Relaxed structures: Pt5SSe5Te4

In Pt5SSe5Te4, one Se atom in 15 (site 4 of 5) was replaced by O, As or Sb. All runs used one cell of 45 atoms, in which the atoms and the lattice relaxed.

Pt5SSe5Te4 (P3m1), relaxed in r2SCAN+D3(BJ):
{"group": "P3m1", "cell": {"a": 3.846, "c": 25.887}, "sites": [["Pt", "1a", 0, 0, 0.0012], ["Pt", "1a", 0, 0, 0.2044], ["Pt", "1a", 0, 0, 0.3952], ["Pt", "1a", 0, 0, 0.586], ["Pt", "1a", 0, 0, 0.8117], ["S", "1c", "2/3", "1/3", 0.5412], ["Se", "1b", "1/3", "2/3", 0.0488], ["Se", "1b", "1/3", "2/3", 0.2541], ["Se", "1b", "1/3", "2/3", 0.8615], ["Se", "1c", "2/3", "1/3", 0.3457], ["Se", "1c", "2/3", "1/3", 0.9531], ["Te", "1b", "1/3", "2/3", 0.4495], ["Te", "1b", "1/3", "2/3", 0.6405], ["Te", "1c", "2/3", "1/3", 0.1501], ["Te", "1c", "2/3", "1/3", 0.757]]}

Pt5SSe5Te4 (P3m1), relaxed in rVV10:
{"group": "P3m1", "cell": {"a": 3.936, "c": 26.083}, "sites": [["Pt", "1a", 0, 0, 0.0005], ["Pt", "1a", 0, 0, 0.2039], ["Pt", "1a", 0, 0, 0.3957], ["Pt", "1a", 0, 0, 0.5882], ["Pt", "1a", 0, 0, 0.8103], ["S", "1b", "1/3", "2/3", 0.5428], ["Se", "1b", "1/3", "2/3", 0.3454], ["Se", "1b", "1/3", "2/3", 0.9517], ["Se", "1c", "2/3", "1/3", 0.0488], ["Se", "1c", "2/3", "1/3", 0.2543], ["Se", "1c", "2/3", "1/3", 0.8608], ["Te", "1b", "1/3", "2/3", 0.1489], ["Te", "1b", "1/3", "2/3", 0.755], ["Te", "1c", "2/3", "1/3", 0.4507], ["Te", "1c", "2/3", "1/3", 0.6431]]}

Pt5SSe5Te4 (P3m1), relaxed in r2SCAN+D3(BJ)-ATM:
{"group": "P3m1", "cell": {"a": 3.843, "c": 26.49}, "sites": [["Pt", "1a", 0, 0, 0.1867], ["Pt", "1a", 0, 0, 0.4165], ["Pt", "1a", 0, 0, 0.6056], ["Pt", "1a", 0, 0, 0.7945], ["Pt", "1a", 0, 0, 0.9982], ["S", "1c", "2/3", "1/3", 0.4603], ["Se", "1b", "1/3", "2/3", 0.138], ["Se", "1b", "1/3", "2/3", 0.7458], ["Se", "1b", "1/3", "2/3", 0.9514], ["Se", "1c", "2/3", "1/3", 0.0453], ["Se", "1c", "2/3", "1/3", 0.6542], ["Te", "1b", "1/3", "2/3", 0.3629], ["Te", "1b", "1/3", "2/3", 0.5524], ["Te", "1c", "2/3", "1/3", 0.2405], ["Te", "1c", "2/3", "1/3", 0.8478]]}

O substituting for Se (site 4 of 5) in Pt5SSe5Te4 (P3m1), 1 in 15, relaxed in r2SCAN+D3(BJ):
{"group": "P31m", "cell": {"a": 6.618, "c": 26.131}, "sites": [["O", "1a", 0, 0, 0.6412], ["Pt", "3c", 0, 0.6649, 0.7924], ["Pt", "3c", 0, 0.6664, 0.4183], ["Pt", "3c", 0, 0.6665, 0.997], ["Pt", "3c", 0, 0.6665, 0.1869], ["Pt", "3c", 0, 0.6791, 0.6085], ["S", "1a", 0, 0, 0.4638], ["S", "2b", "1/3", "2/3", 0.4627], ["Se", "1a", 0, 0, 0.045], ["Se", "2b", "1/3", "2/3", 0.045], ["Se", "2b", "1/3", "2/3", 0.6572], ["Se", "3c", 0, 0.331, 0.7425], ["Se", "3c", 0, 0.3335, 0.1372], ["Se", "3c", 0, 0.3336, 0.9493], ["Te", "1a", 0, 0, 0.242], ["Te", "1a", 0, 0, 0.8458], ["Te", "2b", "1/3", "2/3", 0.2418], ["Te", "2b", "1/3", "2/3", 0.847], ["Te", "3c", 0, 0.3336, 0.3636], ["Te", "3c", 0, 0.3424, 0.556]]}

O substituting for Se (site 4 of 5) in Pt5SSe5Te4 (P3m1), 1 in 15, relaxed in rVV10:
{"group": "P31m", "cell": {"a": 6.779, "c": 26.108}, "sites": [["O", "1a", 0, 0, 0.6407], ["Pt", "3c", 0, 0.6648, 0.7934], ["Pt", "3c", 0, 0.6662, 0.4146], ["Pt", "3c", 0, 0.6665, 0.1896], ["Pt", "3c", 0, 0.6665, 0.9982], ["Pt", "3c", 0, 0.6791, 0.6072], ["S", "1a", 0, 0, 0.461], ["S", "2b", "1/3", "2/3", 0.4601], ["Se", "1a", 0, 0, 0.0473], ["Se", "2b", "1/3", "2/3", 0.0474], ["Se", "2b", "1/3", "2/3", 0.6569], ["Se", "3c", 0, 0.3312, 0.7424], ["Se", "3c", 0, 0.3335, 0.1388], ["Se", "3c", 0, 0.3336, 0.9496], ["Te", "1a", 0, 0, 0.2455], ["Te", "1a", 0, 0, 0.8477], ["Te", "2b", "1/3", "2/3", 0.2454], ["Te", "2b", "1/3", "2/3", 0.849], ["Te", "3c", 0, 0.3331, 0.3593], ["Te", "3c", 0, 0.3417, 0.5537]]}

O substituting for Se (site 4 of 5) in Pt5SSe5Te4 (P3m1), 1 in 15, relaxed in r2SCAN+D3(BJ)-ATM:
{"group": "P31m", "cell": {"a": 6.612, "c": 26.751}, "sites": [["O", "1a", 0, 0, 0.6411], ["Pt", "3c", 0, 0.6651, 0.7913], ["Pt", "3c", 0, 0.6665, 0.4206], ["Pt", "3c", 0, 0.6666, 0.9965], ["Pt", "3c", 0, 0.6666, 0.1853], ["Pt", "3c", 0, 0.6793, 0.6092], ["S", "1a", 0, 0, 0.4651], ["S", "2b", "1/3", "2/3", 0.4641], ["Se", "1a", 0, 0, 0.0435], ["Se", "2b", "1/3", "2/3", 0.0435], ["Se", "2b", "1/3", "2/3", 0.6571], ["Se", "3c", 0, 0.3313, 0.7425], ["Se", "3c", 0, 0.3335, 0.1366], ["Se", "3c", 0, 0.3335, 0.9497], ["Te", "1a", 0, 0, 0.2394], ["Te", "1a", 0, 0, 0.8438], ["Te", "2b", "1/3", "2/3", 0.2391], ["Te", "2b", "1/3", "2/3", 0.845], ["Te", "3c", 0, 0.334, 0.367], ["Te", "3c", 0, 0.3427, 0.5578]]}

As substituting for Se (site 4 of 5) in Pt5SSe5Te4 (P3m1), 1 in 15, relaxed in r2SCAN+D3(BJ):
{"group": "P31m", "cell": {"a": 6.66, "c": 25.854}, "sites": [["As", "1a", 0, 0, 0.6534], ["Pt", "3c", 0, 0.6658, 0.4156], ["Pt", "3c", 0, 0.6666, 0.6067], ["Pt", "3c", 0, 0.6666, 0.1877], ["Pt", "3c", 0, 0.6667, 0.9979], ["Pt", "3c", 0, 0.6669, 0.7942], ["S", "1a", 0, 0, 0.4608], ["S", "2b", "1/3", "2/3", 0.4604], ["Se", "1a", 0, 0, 0.046], ["Se", "2b", "1/3", "2/3", 0.046], ["Se", "2b", "1/3", "2/3", 0.6559], ["Se", "3c", 0, 0.3296, 0.7441], ["Se", "3c", 0, 0.333, 0.1379], ["Se", "3c", 0, 0.333, 0.9502], ["Te", "1a", 0, 0, 0.2425], ["Te", "1a", 0, 0, 0.8486], ["Te", "2b", "1/3", "2/3", 0.2426], ["Te", "2b", "1/3", "2/3", 0.8485], ["Te", "3c", 0, 0.3268, 0.5519], ["Te", "3c", 0, 0.3316, 0.3611]]}

As substituting for Se (site 4 of 5) in Pt5SSe5Te4 (P3m1), 1 in 15, relaxed in rVV10:
{"group": "P31m", "cell": {"a": 6.817, "c": 26.058}, "sites": [["As", "1a", 0, 0, 0.6531], ["Pt", "3c", 0, 0.6659, 0.4124], ["Pt", "3c", 0, 0.6666, 0.1895], ["Pt", "3c", 0, 0.6667, 0.9988], ["Pt", "3c", 0, 0.667, 0.7956], ["Pt", "3c", 0, 0.667, 0.6057], ["S", "1a", 0, 0, 0.4583], ["S", "2b", "1/3", "2/3", 0.4577], ["Se", "1a", 0, 0, 0.0478], ["Se", "2b", "1/3", "2/3", 0.0477], ["Se", "2b", "1/3", "2/3", 0.6557], ["Se", "3c", 0, 0.33, 0.7449], ["Se", "3c", 0, 0.333, 0.1389], ["Se", "3c", 0, 0.3331, 0.9506], ["Te", "1a", 0, 0, 0.2449], ["Te", "1a", 0, 0, 0.8507], ["Te", "2b", "1/3", "2/3", 0.2448], ["Te", "2b", "1/3", "2/3", 0.8506], ["Te", "3c", 0, 0.327, 0.5502], ["Te", "3c", 0, 0.332, 0.3575]]}

As substituting for Se (site 4 of 5) in Pt5SSe5Te4 (P3m1), 1 in 15, relaxed in r2SCAN+D3(BJ)-ATM:
{"group": "P31m", "cell": {"a": 6.658, "c": 26.329}, "sites": [["As", "1a", 0, 0, 0.653], ["Pt", "3c", 0, 0.6657, 0.4174], ["Pt", "3c", 0, 0.6665, 0.6071], ["Pt", "3c", 0, 0.6666, 0.1869], ["Pt", "3c", 0, 0.6667, 0.9977], ["Pt", "3c", 0, 0.6669, 0.7929], ["S", "1a", 0, 0, 0.4618], ["S", "2b", "1/3", "2/3", 0.4615], ["Se", "1a", 0, 0, 0.0451], ["Se", "2b", "1/3", "2/3", 0.0451], ["Se", "2b", "1/3", "2/3", 0.6556], ["Se", "3c", 0, 0.3298, 0.7436], ["Se", "3c", 0, 0.333, 0.1379], ["Se", "3c", 0, 0.333, 0.9507], ["Te", "1a", 0, 0, 0.2409], ["Te", "1a", 0, 0, 0.8465], ["Te", "2b", "1/3", "2/3", 0.241], ["Te", "2b", "1/3", "2/3", 0.8465], ["Te", "3c", 0, 0.3266, 0.5531], ["Te", "3c", 0, 0.3313, 0.3636]]}

Sb substituting for Se (site 4 of 5) in Pt5SSe5Te4 (P3m1), 1 in 15, relaxed in r2SCAN+D3(BJ):
{"group": "P31m", "cell": {"a": 6.679, "c": 25.804}, "sites": [["Pt", "3c", 0, 0.6606, 0.6046], ["Pt", "3c", 0, 0.6653, 0.4135], ["Pt", "3c", 0, 0.6666, 0.1882], ["Pt", "3c", 0, 0.6668, 0.9988], ["Pt", "3c", 0, 0.6683, 0.7962], ["S", "1a", 0, 0, 0.4588], ["S", "2b", "1/3", "2/3", 0.4582], ["Sb", "1a", 0, 0, 0.6588], ["Se", "1a", 0, 0, 0.047], ["Se", "2b", "1/3", "2/3", 0.0468], ["Se", "2b", "1/3", "2/3", 0.6541], ["Se", "3c", 0, 0.3291, 0.746], ["Se", "3c", 0, 0.3328, 0.9512], ["Se", "3c", 0, 0.3329, 0.1384], ["Te", "1a", 0, 0, 0.2428], ["Te", "1a", 0, 0, 0.8514], ["Te", "2b", "1/3", "2/3", 0.2428], ["Te", "2b", "1/3", "2/3", 0.8501], ["Te", "3c", 0, 0.3229, 0.5496], ["Te", "3c", 0, 0.3311, 0.3592]]}

Sb substituting for Se (site 4 of 5) in Pt5SSe5Te4 (P3m1), 1 in 15, relaxed in rVV10:
{"group": "P31m", "cell": {"a": 6.833, "c": 26.093}, "sites": [["Pt", "3c", 0, 0.6611, 0.6035], ["Pt", "3c", 0, 0.6654, 0.4108], ["Pt", "3c", 0, 0.6667, 0.1896], ["Pt", "3c", 0, 0.6668, 0.9998], ["Pt", "3c", 0, 0.6683, 0.7975], ["S", "1a", 0, 0, 0.4567], ["S", "2b", "1/3", "2/3", 0.456], ["Sb", "1a", 0, 0, 0.6582], ["Se", "1a", 0, 0, 0.0486], ["Se", "2b", "1/3", "2/3", 0.0484], ["Se", "2b", "1/3", "2/3", 0.6537], ["Se", "3c", 0, 0.3301, 0.7468], ["Se", "3c", 0, 0.3328, 0.9518], ["Se", "3c", 0, 0.3329, 0.1392], ["Te", "1a", 0, 0, 0.2447], ["Te", "1a", 0, 0, 0.8532], ["Te", "2b", "1/3", "2/3", 0.2445], ["Te", "2b", "1/3", "2/3", 0.852], ["Te", "3c", 0, 0.3231, 0.5479], ["Te", "3c", 0, 0.3315, 0.3563]]}

Sb substituting for Se (site 4 of 5) in Pt5SSe5Te4 (P3m1), 1 in 15, relaxed in r2SCAN+D3(BJ)-ATM:
{"group": "P31m", "cell": {"a": 6.677, "c": 26.262}, "sites": [["Pt", "3c", 0, 0.6606, 0.6052], ["Pt", "3c", 0, 0.6652, 0.4156], ["Pt", "3c", 0, 0.6666, 0.1871], ["Pt", "3c", 0, 0.6668, 0.9983], ["Pt", "3c", 0, 0.6682, 0.7951], ["S", "1a", 0, 0, 0.4602], ["S", "2b", "1/3", "2/3", 0.4596], ["Sb", "1a", 0, 0, 0.6586], ["Se", "1a", 0, 0, 0.0457], ["Se", "2b", "1/3", "2/3", 0.0456], ["Se", "2b", "1/3", "2/3", 0.654], ["Se", "3c", 0, 0.3293, 0.7457], ["Se", "3c", 0, 0.3328, 0.9514], ["Se", "3c", 0, 0.3329, 0.1381], ["Te", "1a", 0, 0, 0.2409], ["Te", "1a", 0, 0, 0.8495], ["Te", "2b", "1/3", "2/3", 0.241], ["Te", "2b", "1/3", "2/3", 0.8483], ["Te", "3c", 0, 0.3227, 0.551], ["Te", "3c", 0, 0.3307, 0.362]]}
